Relaxed structures: SnGe2Si3N8

In SnGe2Si3N8, one Si atom in 6 (site 2 of 2) was replaced by Ga or In. All runs used one cell of 28 atoms, in which the atoms and the lattice relaxed.

SnGe2Si3N8 (C2), relaxed in r2SCAN (VASP):
{"group": "C2", "cell": {"a": 9.475, "b": 6.794, "c": 6.642, "beta": 133.99}, "sites": [["Ge", "4c", 0.1119, 0.7554, 0.3635], ["N", "4c", 0.0422, 0.9842, 0.8235], ["N", "4c", 0.0428, 0.5371, 0.7773], ["N", "4c", 0.2147, 0.281, 0.2407], ["N", "4c", 0.2398, 0.199, 0.709], ["Si", "2a", 0, 0.1323, 0], ["Si", "4c", 0.2444, 0.4967, 0.1228], ["Sn", "2b", 0, 0.361, 0.5]]}

SnGe2Si3N8 (C2), relaxed in PBE (VASP):
{"group": "C2", "cell": {"a": 9.547, "b": 6.853, "c": 6.688, "beta": 133.93}, "sites": [["Ge", "4c", 0.1118, 0.7554, 0.3635], ["N", "4c", 0.0426, 0.9843, 0.8243], ["N", "4c", 0.0431, 0.5372, 0.7773], ["N", "4c", 0.2143, 0.2814, 0.24], ["N", "4c", 0.2396, 0.1986, 0.7088], ["Si", "2a", 0, 0.1326, 0], ["Si", "4c", 0.2444, 0.4966, 0.1225], ["Sn", "2b", 0, 0.3606, 0.5]]}

Ga substituting for Si (site 2 of 2) in SnGe2Si3N8 (C2), 1 in 6, spin-polarized, relaxed in r2SCAN (VASP):
28
Lattice="4.7989 0 -4.7409 -0.0232 -6.8247 -0.0233 -4.8623 -0.0329 -4.8036" pbc="T T T"
Si -0.062 -0.903 -9.516
N -0.955 -6.739 -8.309
N -1.119 -3.701 -8.098
Si 0.528 -3.411 -7.808
Sn 2.283 -5.874 -7.091
Si -0.685 -6.845 -6.531
N 1 -0.291 -6.229
N 0.785 -3.31 -6.063
N 3.406 -4.759 -5.892
N -1.475 -1.397 -5.882
N 3.647 -1.876 -5.755
N -1.21 -5.388 -5.625
Ge 1.717 -1.785 -5.453
Ge -3.13 -5.195 -5.416
Si -0.011 -4.29 -4.805
Ge -1.86 -1.813 -4.155
Ge 3.054 -5.126 -4.137
N 1.204 -5.2 -3.971
N -3.734 -1.964 -3.901
N -3.448 -4.766 -3.687
N 1.394 -1.499 -3.73
N -0.895 -3.32 -3.574
N -1.229 -0.319 -3.27
Ga 0.623 -6.769 -3.037
Sn 2.396 -2.511 -2.391
Si -0.58 -3.399 -1.813
N 1.069 -3.683 -1.466
N 0.851 -6.701 -1.108

Ga substituting for Si (site 2 of 2) in SnGe2Si3N8 (C2), 1 in 6, spin-polarized, relaxed in PBE (VASP):
28
Lattice="4.8289 0.0019 -4.7963 -0.0064 -6.8817 -0.0036 -4.8831 -0.0071 -4.85" pbc="T T T"
Si -0.054 -0.902 -9.61
N -0.936 -6.775 -8.377
N -1.102 -3.722 -8.165
Si 0.557 -3.415 -7.874
Sn 2.335 -5.941 -7.183
Si -0.672 -6.875 -6.577
N 1.013 -0.27 -6.28
N 0.803 -3.315 -6.114
N 3.429 -4.798 -5.951
N -1.478 -1.388 -5.953
N -1.196 -5.382 -5.715
N 3.679 -1.928 -5.749
Ge -3.125 -5.221 -5.453
Ge 1.75 -1.786 -5.509
Si 0.004 -4.31 -4.851
Ge 3.084 -5.175 -4.18
Ge -1.845 -1.769 -4.188
N 1.219 -5.236 -3.992
N -3.741 -1.961 -3.926
N 1.414 -1.496 -3.761
N -3.431 -4.774 -3.706
N -0.868 -3.316 -3.598
N -1.236 -0.27 -3.362
Ga 0.598 -6.818 -3.042
Sn 2.42 -2.545 -2.414
Si -0.586 -3.421 -1.804
N 1.081 -3.722 -1.476
N 0.861 -6.764 -1.091

In substituting for Si (site 2 of 2) in SnGe2Si3N8 (C2), 1 in 6, spin-polarized, relaxed in r2SCAN (VASP):
28
Lattice="4.8407 0.0118 -4.8887 -0.0014 -6.8604 0.0168 -4.802 0.0104 -4.849" pbc="T T T"
Si 0.02 -0.882 -9.644
N -0.909 -6.752 -8.414
N -0.964 -3.71 -8.266
Si 0.656 -3.372 -7.954
Sn -2.341 -2.666 -7.301
Sn 2.332 -5.954 -7.231
Si -0.646 -6.838 -6.594
N 1.026 -0.261 -6.281
N 0.843 -3.267 -6.21
N 3.477 -4.78 -6.079
N -1.475 -1.375 -6.03
N -1.126 -5.316 -5.764
N 3.709 -1.916 -5.818
Ge 1.807 -1.798 -5.615
Ge -3.004 -5.177 -5.371
Si 0.084 -4.249 -4.942
Ge 3.156 -5.134 -4.303
Ge -1.846 -1.709 -4.251
N 1.332 -5.079 -4.104
N -3.69 -1.945 -3.903
N 1.403 -1.675 -3.834
N -3.265 -4.679 -3.652
N -0.753 -3.216 -3.643
N -1.33 -0.231 -3.443
In 0.637 -6.73 -3.009
Si -0.551 -3.401 -1.79
N 1.098 -3.741 -1.458
N 0.881 -6.718 -0.906
